Relaxed structures: InGaPSb

A uniaxial stress strained InGaPSb along [001]. Positive strain is tensile. Indices refer to the conventional cell of the ordered crystal (Cm). The atoms and the rest of the lattice relaxed, so that the only stress is the imposed one.

InGaPSb (Cm), relaxed in PBEsol (VASP):
{"group": "Cm", "cell": {"a": 14.011, "b": 4.231, "c": 12.011, "beta": 115.59}, "sites": [["Ga", "2a", 0.0181, 0, 0.5235], ["Ga", "2a", 0.1756, 0.5, 0.8355], ["Ga", "2a", 0.4969, 0.5, 0.0091], ["In", "2a", 0.1652, 0.5, 0.3109], ["In", "2a", 0.3208, 0, 0.1465], ["In", "2a", 0.3224, 0, 0.6744], ["P", "2a", 0.1565, 0, 0.1893], ["P", "2a", 0.1639, 0, 0.7232], ["P", "2a", 0.3331, 0.5, 0.0278], ["Sb", "2a", 0.0007, 0.5, 0.3831], ["Sb", "2a", 0.0094, 0.5, 0.8885], ["Sb", "2a", 0.3375, 0.5, 0.5381]]}

InGaPSb (Cm), -0.8% uniaxial strain along [001], relaxed in PBEsol (VASP):
{"group": "Cm", "cell": {"a": 14.022, "b": 4.243, "c": 11.915, "beta": 115.36}, "sites": [["Ga", "2a", 0.0182, 0, 0.5236], ["Ga", "2a", 0.1757, 0.5, 0.8357], ["Ga", "2a", 0.4968, 0.5, 0.009], ["In", "2a", 0.1653, 0.5, 0.3108], ["In", "2a", 0.3207, 0, 0.1466], ["In", "2a", 0.3222, 0, 0.6743], ["P", "2a", 0.1564, 0, 0.1892], ["P", "2a", 0.1639, 0, 0.7235], ["P", "2a", 0.3332, 0.5, 0.0279], ["Sb", "2a", 0.0007, 0.5, 0.3831], ["Sb", "2a", 0.0092, 0.5, 0.8883], ["Sb", "2a", 0.3377, 0.5, 0.538]]}

InGaPSb (Cm), -1.6% uniaxial strain along [001], relaxed in PBEsol (VASP):
{"group": "Cm", "cell": {"a": 14.033, "b": 4.255, "c": 11.818, "beta": 115.13}, "sites": [["Ga", "2a", 0.0183, 0, 0.5237], ["Ga", "2a", 0.1758, 0.5, 0.836], ["Ga", "2a", 0.4967, 0.5, 0.0089], ["In", "2a", 0.1654, 0.5, 0.3106], ["In", "2a", 0.3207, 0, 0.1466], ["In", "2a", 0.3219, 0, 0.6741], ["P", "2a", 0.1563, 0, 0.189], ["P", "2a", 0.1638, 0, 0.7239], ["P", "2a", 0.3332, 0.5, 0.0281], ["Sb", "2a", 0.0008, 0.5, 0.3831], ["Sb", "2a", 0.009, 0.5, 0.8881], ["Sb", "2a", 0.3379, 0.5, 0.538]]}

InGaPSb (Cm), -2.4% uniaxial strain along [001], relaxed in PBEsol (VASP):
{"group": "Cm", "cell": {"a": 14.046, "b": 4.267, "c": 11.722, "beta": 114.9}, "sites": [["Ga", "2a", 0.0185, 0, 0.5238], ["Ga", "2a", 0.1758, 0.5, 0.8362], ["Ga", "2a", 0.4966, 0.5, 0.0087], ["In", "2a", 0.1656, 0.5, 0.3105], ["In", "2a", 0.3207, 0, 0.1467], ["In", "2a", 0.3217, 0, 0.6739], ["P", "2a", 0.1562, 0, 0.1888], ["P", "2a", 0.1638, 0, 0.7242], ["P", "2a", 0.3333, 0.5, 0.0283], ["Sb", "2a", 0.0009, 0.5, 0.3831], ["Sb", "2a", 0.0088, 0.5, 0.8879], ["Sb", "2a", 0.3381, 0.5, 0.5379]]}

InGaPSb (Cm), -2.4% uniaxial strain along [001], other dimensions held, relaxed in PBEsol (VASP):
{"group": "Cm", "cell": {"a": 13.949, "b": 4.231, "c": 11.722, "beta": 115.05}, "sites": [["Ga", "2a", 0.0187, 0, 0.524], ["Ga", "2a", 0.1759, 0.5, 0.8361], ["Ga", "2a", 0.4964, 0.5, 0.0086], ["In", "2a", 0.1654, 0.5, 0.3103], ["In", "2a", 0.3209, 0, 0.1468], ["In", "2a", 0.3216, 0, 0.674], ["P", "2a", 0.1562, 0, 0.1887], ["P", "2a", 0.1638, 0, 0.7245], ["P", "2a", 0.3333, 0.5, 0.0283], ["Sb", "2a", 0.0008, 0.5, 0.3832], ["Sb", "2a", 0.009, 0.5, 0.8878], ["Sb", "2a", 0.338, 0.5, 0.5377]]}
